Cs3SnPb2Br9 (P-3m1)

This crystal was modelled from CsPbBr3 (Pm-3m) by replacing 33.3% of the Pb by Sn in an ordered pattern.

Method
The geometry is from PBEsol (GPAW, 550 eV cutoff) under symmetry constraints. Single-point runs followed with the hybrid HSE06 (our DFT code). Values from the machine-learned potential MACE-MPA-0 follow a separate relaxation.

Computing times, on virtual CPUs of a shared Intel Xeon (Granite Rapids) server
Method | k-points | One run
PBEsol (GPAW) | 4×4×3 | not given
r2SCAN (our DFT code) | 4×4×3 | 87 s on 1 CPU
HSE06 (our DFT code) | 2×2×2 | 7.1 min on 1 CPU
MACE-MPA-0 | n/a | under 1 s on 1 CPU
One run is the wall time to compute the 15-atom cell from scratch, at fixed geometry with those k-points, plus any analysis of its bands, orbitals and charges, which differs between methods.

A machine-learned potential finds that this structure, once disturbed, distorts and gains at least 6 meV per atom. Spin-orbit coupling is left out of the properties listed below, though the crystal holds Pb. The formation energy's elemental references include the Br2 molecule.

Properties
Method | Band gap (eV) | Formation energy (eV/atom) | Volume per atom (Å³) | Harmonic-mean electron mass (m_e)
PBEsol | 0.93 | −1.397 | 39.65 | 0.158
HSE06 | 1.56 | n/a | n/a | n/a
MACE-MPA-0 | n/a | −1.433 | 42.70 | n/a

In PBEsol the gap is direct in this ordered cell; the valence edge is mainly Br p and Pb s; the conduction edge is mainly Pb p and Sn p.

Stability
At 0 K, PBE in our DFT code finds a vibration that is very soft or unstable.

Structure
The crystal is trigonal (P-3m1). Its primitive cell in extended XYZ format, in Å:
15
Lattice="4.1232 5.8311 4.1232 0 0 -8.2464 -8.2456 5.8305 0" pbc="T T T"
Br -4.127 5.869 0
Br 0 5.831 -4.123
Br -4.118 11.623 0
Br -6.155 8.743 2.037
Br -2.09 8.75 -2.037
Br -2.061 2.915 -2.062
Br -6.155 8.743 -2.037
Br -2.09 8.75 2.037
Br -2.061 2.915 -6.185
Cs -0.005 0.003 0
Cs -4.118 5.827 -4.123
Cs 0 5.831 0
Sn -4.123 8.746 0
Pb -4.146 2.932 0
Pb 0.024 2.899 -4.123